Monoclinic CdCoCl4 from first principles

The starting structure is that of CdCl2 (R-3m), with half of the Cd replaced by Co in one ordered arrangement.

Structure relaxed by rev-vdW-DF2 in the program VASP.

Computing times, on virtual CPUs of a shared server
Method | k-points | One run
rev-vdW-DF2 (VASP) | 7×7×4 | 2.2 min on 12 CPUs
One run is the wall time to compute the 6-atom cell from scratch, at fixed geometry with those k-points, plus any analysis of its bands, orbitals and charges, which differs between methods.

The spins were started parallel, and another order may lie lower.

The crystal is monoclinic, C2/m (No. 12), with a = 11.583 Å, b = 3.659 Å, c = 6.482 Å, β = 101.0°. Its sites are Cl 4i (0.1169, 0, 0.392), 4i (0.3757, 0, 0.150); Co 2d (0, 1/2, 1/2); Cd 2a (0, 0, 0). Cd has 6 Cl at 2.63 to 2.64 Å; Co has 6 Cl at 2.44 to 2.46 Å.

Property | rev-vdW-DF2
Band gap (eV) | 0.37
Formation energy (eV/atom) | −0.930
Spin moment per atom (μB) | 0.50
Volume per atom (Å³) | 22.47

In rev-vdW-DF2 the valence edge is mainly Co d; the conduction edge is mainly Co d.